Relaxed structures: BaFeF4

In BaFeF4, the spins of the Fe atoms were started parallel, alternating in sign from one plane of Fe to the next, or absent. The atoms, the lattice and the sizes of the moments relaxed in each state.

BaFeF4 (Cmc21), spins ferromagnetic, relaxed in PBE (GPAW):
{"group": "Cmc2_1", "cell": {"a": 4.344, "b": 15.205, "c": 5.803}, "sites": [["Ba", "4a", 0, 0.1522, 0.5354], ["F", "4a", 0, 0.0844, 0.987], ["F", "4a", 0, 0.3036, 0.298], ["F", "4a", 0, 0.3264, 0.7703], ["F", "4a", 0, 0.4679, 0.138], ["Fe", "4a", 0, 0.4131, 0.4989]]}

BaFeF4 (started in Cmc21), spins alternating (001) planes, relaxed in PBE (GPAW):
{"group": "Cm", "cell": {"a": 15.176, "b": 4.342, "c": 5.805, "beta": 90.0}, "sites": [["Ba", "2a", 0.1517, 0, 0.4649], ["Ba", "2a", 0.3483, 0.5, 0.9649], ["F", "2a", 0.0315, 0.5, 0.358], ["F", "2a", 0.083, 0, 0.015], ["F", "2a", 0.1733, 0.5, 0.7298], ["F", "2a", 0.1968, 0.5, 0.2025], ["F", "2a", 0.3032, 0, 0.7025], ["F", "2a", 0.3267, 0, 0.2297], ["F", "2a", 0.4169, 0.5, 0.5148], ["F", "2a", 0.4685, 0, 0.8579], ["Fe", "2a", 0.0869, 0.5, 0.0024], ["Fe", "2a", 0.4131, 0, 0.5023]]}

BaFeF4 (Cmc21), no spin, relaxed in PBE (GPAW):
{"group": "Cmc2_1", "cell": {"a": 4.139, "b": 14.65, "c": 5.854}, "sites": [["Ba", "4a", 0, 0.143, 0.5302], ["F", "4a", 0, 0.075, 0.9811], ["F", "4a", 0, 0.3028, 0.2991], ["F", "4a", 0, 0.3374, 0.7574], ["F", "4a", 0, 0.4728, 0.1728], ["Fe", "4a", 0, 0.4142, 0.4869]]}
